Tetragonal MoAu8 from first principles

This crystal was built from CrAu8 (I4/mmm) by replacing Cr by Mo.

How was it computed?
VASP relaxed the cell in PBEsol, with PBE PAW potentials (Mo_sv, Au), a 500 eV cutoff, Gaussian smearing of 0.1 eV. A copy was also relaxed with the machine-learned potential MACE-MPA-0.

Computing times, on virtual CPUs of a shared AMD EPYC server
Method | k-points | One run
PBEsol (VASP) | 8×8×8 | not given
r2SCAN (VASP) | 8×8×8 | not given
rMS-RPBEl (VASP) | 8×8×8 | not given
MACE-MPA-0 | n/a | under 1 s on 1 CPU
PBEsol+DMFT (w2dynamics) | 10×10×10 | 11 min on 8 CPUs
One run is the wall time to compute the 9-atom cell from scratch, at fixed geometry with those k-points, plus any analysis of its bands, orbitals and charges, which differs between methods. DMFT's k-points and times are for primitive cells, which can have fewer atoms, and one run covers its bands and all the iterations of its loop.

The density of states is a broadened average over interpolated bands, and can be 20% or more from the value at the Fermi level itself.

Where are the atoms?
The crystal is tetragonal (I4/mmm). Its primitive cell in extended XYZ format, in Å:
9
Lattice="-4.4747 4.4747 1.8964 4.4747 -4.4747 1.8964 4.4747 4.4747 -1.8964" pbc="T T T"
Mo 0 0 0
Au 3.023 3.023 0
Au 1.451 1.451 1.896
Au 1.451 -1.451 1.896
Au -1.451 1.451 1.896
Au 2.954 0 0
Au 5.995 0 0
Au 0 2.954 0
Au 0 5.995 0

What does the calculation predict?
Formation energy (eV/atom): PBEsol gives 0.175, MACE-MPA-0 gives 0.157
Volume per atom (Å³): PBEsol gives 16.88, MACE-MPA-0 gives 17.82
Bulk modulus (GPa): MACE-MPA-0 gives 137
Density of states at E_F (states/eV per atom): PBEsol gives 0.69

It has no band gap in PBEsol, and the states at the Fermi level are mainly Mo d and Au d. Dynamical mean-field theory (PBEsol+DMFT in w2dynamics; U = 3.2 eV and J = 0.53 eV on Mo d) describes the paramagnet at 600 K. Such results depend on U and J. The paramagnet is a bad metal, in which d electrons of Mo scatter too strongly to form quasiparticles, so it has no mass enhancement. It has unscreened d moments of up to 1.8 μB.

What is known of its stability?
At 0 K, MACE-MPA-0 finds no imaginary vibration in a supercell of 72 atoms. In PBEsol it is unstable against its elements.